Crystal record: In2Sb2SeTe5 (R3m)

This crystal was modelled from Bi2Sb2SeTe5 (R3m; itself made from BiSbTe3 by substitution) by replacing Bi by In.

PBE+D3(BJ): plane-wave DFT (VASP), gave the structure
SevenNet-0+D3(BJ): machine-learned potential, relaxed for itself

Computing times, on virtual CPUs of a shared server
Method | k-points | One run
PBE+D3(BJ) (VASP) | 6×6×6 | 2.2 min on 2 CPUs
r2SCAN+D3(BJ) (VASP) | 6×6×6 | 33 min on 2 CPUs
SevenNet-0+D3(BJ) | n/a | under 1 s on 1 CPU
One run is the wall time to compute the 10-atom cell from scratch, at fixed geometry with those k-points, plus any analysis of its bands, orbitals and charges, which differs between methods.

The crystal is trigonal (R3m). Its primitive cell in fractional coordinates:
a, b, c = 4.244, 4.244, 19.361 Å; α, β, γ = 96.29°, 96.29°, 60°
Se 0.9982 0.9982 0.9945
Sb 0.2004 0.2004 0.6011
Sb 0.6961 0.6961 0.0883
Te 0.106 0.106 0.318
Te 0.3921 0.3921 0.1763
Te 0.4987 0.4987 0.496
Te 0.6095 0.6095 0.8285
Te 0.8966 0.8966 0.6899
In 0.3029 0.3029 0.9087
In 0.7995 0.7995 0.3986

Property | Method and value
Formation energy (eV/atom) | PBE+D3(BJ) gives −0.214, SevenNet-0+D3(BJ) gives −0.262
Volume per atom (Å³) | PBE+D3(BJ) gives 29.96, SevenNet-0+D3(BJ) gives 29.85
Bulk modulus (GPa) | SevenNet-0+D3(BJ) gives 40

It has no band gap in PBE+D3(BJ).

At 0 K, SevenNet-0+D3(BJ) finds no imaginary vibration in a supercell of 40 atoms.